Relaxed structures: SiGe5C6

In SiGe5C6, one C atom in 18 (site 2 of 3) was replaced by B, N or P. All runs used one cell of 36 atoms, in which the atoms and the lattice relaxed.

SiGe5C6 (P31m), relaxed in r2SCAN (VASP):
{"group": "P31m", "cell": {"a": 5.538, "c": 5.262}, "sites": [["C", "1a", 0, 0, 0.36], ["C", "2b", "1/3", "2/3", 0.3774], ["C", "3c", 0, 0.3211, 0.8782], ["Ge", "2b", "1/3", "2/3", 0.0009], ["Ge", "3c", 0, 0.3301, 0.4999], ["Si", "1a", 0, 0, 0.9993]]}

SiGe5C6 (P31m), relaxed in PBEsol (GPAW):
{"group": "P31m", "cell": {"a": 5.55, "c": 5.271}, "sites": [["C", "1a", 0, 0, 0.3598], ["C", "2b", "1/3", "2/3", 0.3774], ["C", "3c", 0, 0.3212, 0.8782], ["Ge", "2b", "1/3", "2/3", 0.0007], ["Ge", "3c", 0, 0.3301, 0.5], ["Si", "1a", 0, 0, 0.9993]]}

B substituting for C (site 2 of 3) in SiGe5C6 (P31m), 1 in 18, relaxed in r2SCAN (VASP):
{"group": "R3", "cell": {"a": 9.613, "c": 15.873}, "sites": [["B", "3a", 0, 0, 0.9027], ["C", "3a", 0, 0, 0.2369], ["C", "3a", 0, 0, 0.5699], ["C", "9b", 0.0006, 0.3346, 0.8976], ["C", "9b", 0.0007, 0.6659, 0.9034], ["C", "9b", 0.1051, 0.5467, 0.7382], ["C", "9b", 0.1058, 0.5467, 0.402], ["C", "9b", 0.1069, 0.5475, 0.0705], ["Ge", "3a", 0, 0, 0.1112], ["Ge", "3a", 0, 0, 0.4448], ["Ge", "3a", 0, 0, 0.7768], ["Ge", "9b", 0.0005, 0.6662, 0.445], ["Ge", "9b", 0.1082, 0.5525, 0.6126], ["Ge", "9b", 0.109, 0.5529, 0.2773], ["Ge", "9b", 0.1098, 0.2232, 0.2781], ["Si", "9b", 0.0003, 0.333, 0.7778]]}

B substituting for C (site 2 of 3) in SiGe5C6 (P31m), 1 in 18, relaxed in PBEsol (GPAW):
{"group": "R3", "cell": {"a": 9.631, "c": 15.899}, "sites": [["B", "3a", 0, 0, 0.5693], ["C", "3a", 0, 0, 0.2366], ["C", "3a", 0, 0, 0.9035], ["C", "9b", 0.0005, 0.3327, 0.8976], ["C", "9b", 0.0007, 0.6681, 0.9034], ["C", "9b", 0.1051, 0.5468, 0.405], ["C", "9b", 0.1059, 0.5467, 0.0687], ["C", "9b", 0.1069, 0.5475, 0.7372], ["Ge", "3a", 0, 0, 0.1115], ["Ge", "3a", 0, 0, 0.4433], ["Ge", "3a", 0, 0, 0.7778], ["Ge", "9b", 0.0005, 0.6678, 0.445], ["Ge", "9b", 0.1082, 0.5525, 0.2794], ["Ge", "9b", 0.1089, 0.5529, 0.9439], ["Ge", "9b", 0.1098, 0.2232, 0.9448], ["Si", "9b", 0.0003, 0.3329, 0.4445]]}

N substituting for C (site 2 of 3) in SiGe5C6 (P31m), 1 in 18, relaxed in r2SCAN (VASP):
{"group": "R3", "cell": {"a": 9.614, "c": 15.737}, "sites": [["C", "3a", 0, 0, 0.237], ["C", "3a", 0, 0, 0.5706], ["C", "9b", 0.0005, 0.3334, 0.5644], ["C", "9b", 0.0007, 0.667, 0.5702], ["C", "9b", 0.1064, 0.2258, 0.0701], ["C", "9b", 0.1067, 0.2258, 0.7382], ["C", "9b", 0.1069, 0.2264, 0.4041], ["Ge", "3a", 0, 0, 0.1114], ["Ge", "3a", 0, 0, 0.4447], ["Ge", "3a", 0, 0, 0.7758], ["Ge", "9b", 0, 0.6668, 0.1112], ["Ge", "9b", 0.106, 0.5511, 0.611], ["Ge", "9b", 0.1098, 0.2228, 0.6111], ["Ge", "9b", 0.11, 0.2231, 0.2779], ["N", "3a", 0, 0, 0.9031], ["Si", "9b", 0.0001, 0.3334, 0.4442]]}

N substituting for C (site 2 of 3) in SiGe5C6 (P31m), 1 in 18, relaxed in PBEsol (GPAW):
{"group": "R3", "cell": {"a": 9.636, "c": 15.752}, "sites": [["C", "3a", 0, 0, 0.237], ["C", "3a", 0, 0, 0.5706], ["C", "9b", 0.0005, 0.3334, 0.5644], ["C", "9b", 0.0007, 0.6671, 0.5702], ["C", "9b", 0.1063, 0.2257, 0.0701], ["C", "9b", 0.1068, 0.2259, 0.7383], ["C", "9b", 0.1069, 0.2263, 0.4042], ["Ge", "3a", 0, 0, 0.1114], ["Ge", "3a", 0, 0, 0.4446], ["Ge", "3a", 0, 0, 0.7758], ["Ge", "9b", 0, 0.6665, 0.7777], ["Ge", "9b", 0.1063, 0.5513, 0.6109], ["Ge", "9b", 0.1097, 0.2228, 0.6112], ["Ge", "9b", 0.1099, 0.2231, 0.2779], ["N", "3a", 0, 0, 0.9032], ["Si", "9b", 0, 0.3334, 0.1108]]}

P substituting for C (site 2 of 3) in SiGe5C6 (P31m), 1 in 18, relaxed in r2SCAN (VASP):
{"group": "R3", "cell": {"a": 9.722, "c": 15.895}, "sites": [["C", "3a", 0, 0, 0.2374], ["C", "3a", 0, 0, 0.9035], ["C", "9b", 0.0004, 0.3362, 0.5643], ["C", "9b", 0.0004, 0.6637, 0.5702], ["C", "9b", 0.1029, 0.5452, 0.4064], ["C", "9b", 0.103, 0.5449, 0.0683], ["C", "9b", 0.1065, 0.5468, 0.7378], ["Ge", "3a", 0, 0, 0.1113], ["Ge", "3a", 0, 0, 0.4293], ["Ge", "3a", 0, 0, 0.7771], ["Ge", "9b", 0.0011, 0.6672, 0.1119], ["Ge", "9b", 0.0838, 0.5402, 0.283], ["Ge", "9b", 0.1078, 0.5522, 0.9428], ["Ge", "9b", 0.1097, 0.223, 0.9445], ["P", "3a", 0, 0, 0.5702], ["Si", "9b", 0.0008, 0.3334, 0.1114]]}

P substituting for C (site 2 of 3) in SiGe5C6 (P31m), 1 in 18, relaxed in PBEsol (GPAW):
{"group": "R3", "cell": {"a": 9.74, "c": 15.915}, "sites": [["C", "3a", 0, 0, 0.2375], ["C", "3a", 0, 0, 0.9034], ["C", "9b", 0.0002, 0.3362, 0.5643], ["C", "9b", 0.0002, 0.6636, 0.5702], ["C", "9b", 0.1028, 0.5448, 0.0683], ["C", "9b", 0.1032, 0.5455, 0.4067], ["C", "9b", 0.1066, 0.5469, 0.7378], ["Ge", "3a", 0, 0, 0.1113], ["Ge", "3a", 0, 0, 0.4285], ["Ge", "3a", 0, 0, 0.7769], ["Ge", "9b", 0.0013, 0.6672, 0.1118], ["Ge", "9b", 0.0832, 0.5398, 0.2832], ["Ge", "9b", 0.1078, 0.5522, 0.9427], ["Ge", "9b", 0.1097, 0.2229, 0.9445], ["P", "3a", 0, 0, 0.57], ["Si", "9b", 0.0009, 0.3335, 0.1114]]}
